Relaxed structures: NbMoS4

In NbMoS4 at 2 GPa, every S atom was replaced by Se or Te. Each began in the structure of NbMoS4, and the atoms and the lattice relaxed at 2 GPa within its symmetry.

NbMoS4 (Pmma), at 2 GPa, relaxed in rVV10:
{"group": "Pmma", "cell": {"a": 11.941, "b": 3.282, "c": 5.691}, "sites": [["Mo", "2e", 0.25, 0, 0.1649], ["Nb", "2f", 0.25, 0.5, 0.6702], ["S", "4i", 0.1177, 0, 0.8381], ["S", "4j", 0.12, 0.5, 0.329]]}

NbMoSe4 (Pmma), at 2 GPa, relaxed in rVV10:
{"group": "Pmma", "cell": {"a": 12.637, "b": 3.404, "c": 5.905}, "sites": [["Mo", "2e", 0.25, 0, 0.1627], ["Nb", "2f", 0.25, 0.5, 0.6687], ["Se", "4i", 0.1149, 0, 0.8357], ["Se", "4j", 0.1178, 0.5, 0.3283]]}

NbMoTe4 (Pmma), at 2 GPa, relaxed in rVV10:
{"group": "Pmma", "cell": {"a": 13.651, "b": 3.635, "c": 6.287}, "sites": [["Mo", "2e", 0.25, 0, 0.1531], ["Nb", "2f", 0.25, 0.5, 0.6769], ["Te", "4i", 0.1116, 0, 0.8341], ["Te", "4j", 0.1198, 0.5, 0.329]]}
